Relaxed structures: RbLiSe

In RbLiSe, one Li atom in 8 was replaced by Zn, Cd or Pt. All runs used one cell of 24 atoms, in which the atoms and the lattice relaxed.

RbLiSe (P4/nmm), relaxed in r2SCAN (VASP):
{"group": "P4/nmm", "origin": 2, "cell": {"a": 4.607, "c": 7.495}, "sites": [["Li", "2a", 0.25, 0.75, 0], ["Rb", "2c", 0.25, 0.25, 0.6601], ["Se", "2c", 0.25, 0.25, 0.1799]]}

Zn substituting for Li in RbLiSe (P4/nmm), 1 in 8, relaxed in r2SCAN (VASP):
{"group": "I-4m2", "cell": {"a": 9.254, "c": 15.137}, "sites": [["Li", "2b", 0, 0, 0.5], ["Li", "4f", 0, 0.5, 0.5009], ["Li", "8g", 0.2497, 0.2497, 0.5], ["Rb", "8i", 0, 0.2467, 0.6704], ["Rb", "8i", 0, 0.2505, 0.1694], ["Se", "8i", 0, 0.2513, 0.4112], ["Se", "8i", 0, 0.253, 0.9085], ["Zn", "2a", 0, 0, 0]]}

Zn substituting for Li in RbLiSe (P4/nmm), 1 in 8, relaxed in PBEsol (Quantum ESPRESSO):
{"group": "I-4m2", "cell": {"a": 9.133, "c": 15.139}, "sites": [["Li", "2b", 0, 0, 0.5], ["Li", "4f", 0, 0.5, 0.0005], ["Li", "8g", 0.2495, 0.2495, 0.5], ["Rb", "8i", 0, 0.2477, 0.6687], ["Rb", "8i", 0, 0.2517, 0.1698], ["Se", "8i", 0, 0.2468, 0.9095], ["Se", "8i", 0, 0.2516, 0.4111], ["Zn", "2a", 0, 0, 0]]}

Cd substituting for Li in RbLiSe (P4/nmm), 1 in 8, relaxed in r2SCAN (VASP):
{"group": "I-4m2", "cell": {"a": 9.306, "c": 15.286}, "sites": [["Cd", "2a", 0, 0, 0], ["Li", "2b", 0, 0, 0.5], ["Li", "4f", 0, 0.5, 0.5013], ["Li", "8g", 0.247, 0.247, 0.5], ["Rb", "8i", 0, 0.2454, 0.6707], ["Rb", "8i", 0, 0.2523, 0.1704], ["Se", "8i", 0, 0.2514, 0.4113], ["Se", "8i", 0, 0.2629, 0.9042]]}

Cd substituting for Li in RbLiSe (P4/nmm), 1 in 8, relaxed in PBEsol (Quantum ESPRESSO):
{"group": "I-4m2", "cell": {"a": 9.193, "c": 15.235}, "sites": [["Cd", "2a", 0, 0, 0], ["Li", "2b", 0, 0, 0.5], ["Li", "4f", 0, 0.5, 0.5014], ["Li", "8g", 0.2486, 0.2486, 0.5], ["Rb", "8i", 0, 0.2452, 0.6694], ["Rb", "8i", 0, 0.2536, 0.1706], ["Se", "8i", 0, 0.2522, 0.4115], ["Se", "8i", 0, 0.2589, 0.9036]]}

Pt substituting for Li in RbLiSe (P4/nmm), 1 in 8, spin-polarized, relaxed in r2SCAN (VASP):
{"group": "I-4m2", "cell": {"a": 9.228, "c": 14.941}, "sites": [["Li", "2b", 0, 0, 0.5], ["Li", "4f", 0, 0.5, 0.0044], ["Li", "8g", 0.2473, 0.2473, 0], ["Pt", "2a", 0, 0, 0], ["Rb", "8i", 0, 0.2467, 0.1699], ["Rb", "8i", 0, 0.2485, 0.6686], ["Se", "8i", 0, 0.2489, 0.4091], ["Se", "8i", 0, 0.2544, 0.914]]}

Pt substituting for Li in RbLiSe (P4/nmm), 1 in 8, spin-polarized, relaxed in PBEsol (Quantum ESPRESSO):
{"group": "I-4m2", "cell": {"a": 9.112, "c": 14.843}, "sites": [["Li", "2b", 0, 0, 0.5], ["Li", "4f", 0, 0.5, 0.0044], ["Li", "8g", 0.2478, 0.2478, 0], ["Pt", "2a", 0, 0, 0], ["Rb", "8i", 0, 0.2473, 0.1696], ["Rb", "8i", 0, 0.2487, 0.6679], ["Se", "8i", 0, 0.2489, 0.4086], ["Se", "8i", 0, 0.2525, 0.9133]]}
